Cs2NaAuCl6 (I4/mmm)

The starting structure is that of Cs2AgAuCl6 (I4/mmm), with Ag replaced by Na.

How was it computed?
GPAW relaxed the cell in PBE, with GPAW's PBE PAW data sets, plane waves to 550 eV, Gaussian smearing of 0.02 eV. That geometry also served for the hybrid HSE06@PBE (GPAW).

Computing times, on virtual CPUs of a shared server
Method | k-points | One run
PBE (GPAW) | 4×4×4 | 5.2 min on 2 CPUs
HSE06@PBE (GPAW) | 3×3×3 | 3.5 min on 4 CPUs
One run is the wall time to compute the 10-atom cell from scratch, at fixed geometry with those k-points, plus any analysis of its bands, orbitals and charges, which differs between methods.

A machine-learned potential finds that this structure, once disturbed, distorts and gains at least 16 meV per atom. The HSE06@PBE k-mesh misses a band edge, which was reached by a step of 0.11 eV along the PBE bands.

What does the calculation predict?
Band gap (eV): PBE gives 0.96, HSE06@PBE gives 2.18
Formation energy (eV/atom): PBE gives −1.325
Volume per atom (Å³): PBE gives 32.65
Harmonic-mean electron mass (m_e): PBE gives 1.796

In PBE the gap is nearly direct; the valence edge is mainly Cl p; the conduction edge is mainly Au d and Cl p. The machine-learned potential MACE-MPA-0+D3(BJ) disagrees on the volume per atom, giving 30.29 Å³.

What is known of its stability?
At 0 K, the machine-learned potential MACE-MPA-0+D3(BJ) finds it unstable, with imaginary vibration at the zone centre (down to 32i cm⁻¹).

Where are the atoms?
The crystal is tetragonal (I4/mmm). Its primitive cell in JSON:
{"lattice_angstrom": [[1.0614, -7.8599, 0.0], [7.9311, 0.0385, 0.0], [-4.4963, 3.9107, 5.2339]], "species": ["Na", "Cl", "Cl", "Cl", "Cl", "Cl", "Cl", "Cs", "Cs", "Au"], "fractional": [[0.5, 0.5, 0.0], [0.2809, 0.2809, 0.0], [0.7768, 0.2232, 0.0], [0.2232, 0.7768, 0.0], [0.7768, 0.7768, 0.5536], [0.7191, 0.7191, 0.0], [0.2232, 0.2232, 0.4464], [0.75, 0.25, 0.5], [0.25, 0.75, 0.5], [0.0, 0.0, 0.0]]}